Ti2RhNiIr2Al2 (P-4m2)

Ti2RhNiIr2Al2 was modelled from Ti2RhNiCu2Al2 (P-4m2) by replacing Cu by Ir.

The geometry is from r2SCAN (our DFT code, 500 eV cutoff) under symmetry constraints. Values from the hybrid HSE06 (our DFT code) and PBEsol (our DFT code) follow a separate relaxation.

Computing times, on virtual CPUs of a shared AMD EPYC server
Method | k-points | One run
r2SCAN (our DFT code) | 8×8×6 | 60 s on 1 CPU
r2SCAN (GPAW) | 8×8×6 | not given
PBEsol (our DFT code) | 8×8×6 | 40 s on 1 CPU
MS-B86bl (VASP) | 8×8×6 | not given
r2SCAN+rVV10 (our DFT code) | 8×8×6 | 43 s on 1 CPU
HSE06 (our DFT code) | 7×7×5 | 58 s on 4 CPUs
One run is the wall time to compute the 8-atom cell from scratch, at fixed geometry with those k-points, plus any analysis of its bands, orbitals and charges, which differs between methods.

The properties listed below are for a state with no moment on Ni. HSE06 tends to make a metal's bands too wide and its moments too large, so a GGA is often nearer to measurement. The density of states is a broadened average over interpolated bands, and can be 20% or more from the value at the Fermi level itself.

The crystal is tetragonal (P-4m2). Its primitive cell in JSON:
{"lattice_angstrom": [[4.1113, 0.0, 0.0], [0.0, 4.1113, 0.0], [0.0, 0.0, 6.5412]], "species": ["Al", "Al", "Ti", "Ti", "Ni", "Ir", "Ir", "Rh"], "fractional": [[0.0, 0.5, 0.7531], [0.5, 0.0, 0.2469], [0.0, 0.5, 0.2457], [0.5, 0.0, 0.7543], [0.0, 0.0, 0.0], [0.5, 0.5, 0.0], [0.0, 0.0, 0.5], [0.5, 0.5, 0.5]]}

Property | Method and value
Formation energy (eV/atom) | r2SCAN gives −0.970, HSE06 gives −1.077, PBEsol gives −0.891
Volume per atom (Å³) | r2SCAN gives 13.82, HSE06 gives 13.72, PBEsol gives 13.66
Bulk modulus (GPa) | r2SCAN gives 222, HSE06 gives 226, PBEsol gives 222
Density of states at E_F (states/eV per atom) | r2SCAN gives 0.51, HSE06 gives 0.25, PBEsol gives 0.54
Shear modulus (GPa) | r2SCAN gives 75, HSE06 gives 101, PBEsol gives 73
Debye temperature from elasticity (K) | r2SCAN gives 373, HSE06 gives 431, PBEsol gives 368

It has no band gap in r2SCAN. It has none in HSE06 either. With 11×11×8 k-points in place of 8×8×6, r2SCAN gives a shear modulus of 84 GPa and a Debye temperature from elasticity of 394 K.

At 0 K, PBEsol finds no imaginary vibration at the zone centre.